Computed properties of In4AlAs5 (I-4)

This crystal was built from In4AlP5 (I-4; itself made from InP by substitution) by replacing P by As.

How was it computed?
We optimised the atoms and lattice with plane-wave PBE in VASP, keeping the symmetry. For comparison we relaxed it with the machine-learned potential SevenNet-0.

Computing times, on virtual CPUs of a shared server
Method | k-points | One run
PBE (VASP) | 5×5×5 | 3.5 min on 1 CPU
SevenNet-0 | n/a | under 1 s on 1 CPU
One run is the wall time to compute the 10-atom cell from scratch, at fixed geometry with those k-points, plus any analysis of its bands, orbitals and charges, which differs between methods.

What does the calculation predict?
Property | Method and value
Formation energy (eV/atom) | PBE gives −0.288, SevenNet-0 gives −0.285
Volume per atom (Å³) | PBE gives 28.25, SevenNet-0 gives 28.31
Bulk modulus (GPa) | SevenNet-0 gives 46

It has no band gap in PBE. The tight-binding model GFN1-xTB has no result, as it failed a test of convergence.

What is known of its stability?
At 0 K, SevenNet-0 finds no imaginary vibration in a supercell of 80 atoms.

Where are the atoms?
The crystal is tetragonal (I-4). Its primitive cell in extended XYZ format, in Å:
10
Lattice="-4.8142 4.8142 3.0478 4.8142 -4.8142 3.0478 4.8142 4.8142 -3.0478" pbc="T T T"
Al 0 0 3.048
As 0.904 1.838 1.621
As 4.814 0 1.524
As 3.91 2.976 -1.426
As 2.976 5.718 1.426
As 1.838 -0.904 4.474
In 1.964 3.843 3.051
In 0.971 6.778 -0.003
In 3.843 -1.964 3.045
In 2.851 0.971 0.003

Al has 4 As at 2.50 Å; In has 4 As at 2.67 to 2.68 Å.